Relaxed structures: CsSbCl6

In CsSbCl6, every Cl atom was replaced by Br or I. Each began in the structure of CsSbCl6, and the atoms and the lattice relaxed within its symmetry.

CsSbCl6 (R-3), relaxed in PBEsol+D3(BJ) (VASP):
{"group": "R-3", "cell": {"a": 9.326, "c": 8.657}, "sites": [["Cl", "18f", 0.0526, 0.2291, 0.6614], ["Cs", "3a", 0, 0, 0], ["Sb", "3b", 0, 0, 0.5]]}

CsSbCl6 (R-3), relaxed in HISS (our DFT code):
{"group": "R-3", "cell": {"a": 10.002, "c": 8.997}, "sites": [["Cl", "18f", 0.0556, 0.2136, 0.6534], ["Cs", "3a", 0, 0, 0], ["Sb", "3b", 0, 0, 0.5]]}

CsSbCl6 (R-3), relaxed in HSE06 (our DFT code):
{"group": "R-3", "cell": {"a": 10.121, "c": 9.078}, "sites": [["Cl", "18f", 0.0561, 0.2131, 0.6532], ["Cs", "3a", 0, 0, 0], ["Sb", "3b", 0, 0, 0.5]]}

CsSbBr6 (R-3), unstable to distortion according to a learned potential, relaxed in r2SCAN (our DFT code):
{"group": "R-3", "cell": {"a": 10.363, "c": 9.318}, "sites": [["Br", "18f", 0.054, 0.224, 0.662], ["Cs", "3a", 0, 0, 0], ["Sb", "3b", 0, 0, 0.5]]}

CsSbBr6 (R-3), unstable to distortion according to a learned potential, relaxed in PBEsol (our DFT code):
{"group": "R-3", "cell": {"a": 10.22, "c": 9.093}, "sites": [["Br", "18f", 0.056, 0.227, 0.6665], ["Cs", "3a", 0, 0, 0], ["Sb", "3b", 0, 0, 0.5]]}

CsSbBr6 (R-3), unstable to distortion according to a learned potential, relaxed in HISS (our DFT code):
{"group": "R-3", "cell": {"a": 10.637, "c": 9.278}, "sites": [["Br", "18f", 0.0524, 0.2155, 0.6601], ["Cs", "3a", 0, 0, 0], ["Sb", "3b", 0, 0, 0.5]]}

CsSbBr6 (R-3), unstable to distortion according to a learned potential, relaxed in HSE06 (our DFT code):
{"group": "R-3", "cell": {"a": 10.803, "c": 9.349}, "sites": [["Br", "18f", 0.0529, 0.2142, 0.6601], ["Cs", "3a", 0, 0, 0], ["Sb", "3b", 0, 0, 0.5]]}

CsSbI6 (R-3m), relaxed in PBEsol (our DFT code):
{"group": "R-3m", "cell": {"a": 11.175, "c": 9.388}, "sites": [["Cs", "3a", 0, 0, 0], ["I", "18h", 0.0903, 0.5452, 0.3497], ["Sb", "3b", 0, 0, 0.5]]}

CsSbI6 (R-3m), relaxed in PBEsol+D3(BJ) (VASP):
{"group": "R-3m", "cell": {"a": 10.824, "c": 9.357}, "sites": [["Cs", "3a", 0, 0, 0], ["I", "18h", 0.086, 0.543, 0.35], ["Sb", "3b", 0, 0, 0.5]]}

CsSbI6 (R-3m), relaxed in HISS (our DFT code):
{"group": "R-3m", "cell": {"a": 11.51, "c": 9.525}, "sites": [["Cs", "3a", 0, 0, 0], ["I", "18h", 0.1018, 0.5509, 0.3408], ["Sb", "3b", 0, 0, 0.5]]}

CsSbI6 (R-3m), relaxed in HSE06 (our DFT code):
{"group": "R-3m", "cell": {"a": 11.648, "c": 9.539}, "sites": [["Cs", "3a", 0, 0, 0], ["I", "18h", 0.1023, 0.5512, 0.3416], ["Sb", "3b", 0, 0, 0.5]]}

CsSbBr6 (R-3), held on the lattice of CsSbCl6, relaxed in r2SCAN (our DFT code):
{"group": "R-3", "cell": {"a": 9.739, "c": 8.999}, "sites": [["Br", "18f", 0.0522, 0.2346, 0.6674], ["Cs", "3a", 0, 0, 0], ["Sb", "3b", 0, 0, 0.5]]}

CsSbBr6 (R-3), held on the lattice of CsSbCl6, relaxed in PBEsol (our DFT code):
{"group": "R-3", "cell": {"a": 9.717, "c": 8.853}, "sites": [["Br", "18f", 0.0532, 0.2356, 0.6709], ["Cs", "3a", 0, 0, 0], ["Sb", "3b", 0, 0, 0.5]]}

CsSbBr6 (R-3), held on the lattice of CsSbCl6, relaxed in HISS (our DFT code):
{"group": "R-3", "cell": {"a": 10.0, "c": 9.004}, "sites": [["Br", "18f", 0.0533, 0.2276, 0.6646], ["Cs", "3a", 0, 0, 0], ["Sb", "3b", 0, 0, 0.5]]}

CsSbBr6 (R-3), held on the lattice of CsSbCl6, relaxed in HSE06 (our DFT code):
{"group": "R-3", "cell": {"a": 10.119, "c": 9.086}, "sites": [["Br", "18f", 0.0537, 0.2268, 0.6643], ["Cs", "3a", 0, 0, 0], ["Sb", "3b", 0, 0, 0.5]]}
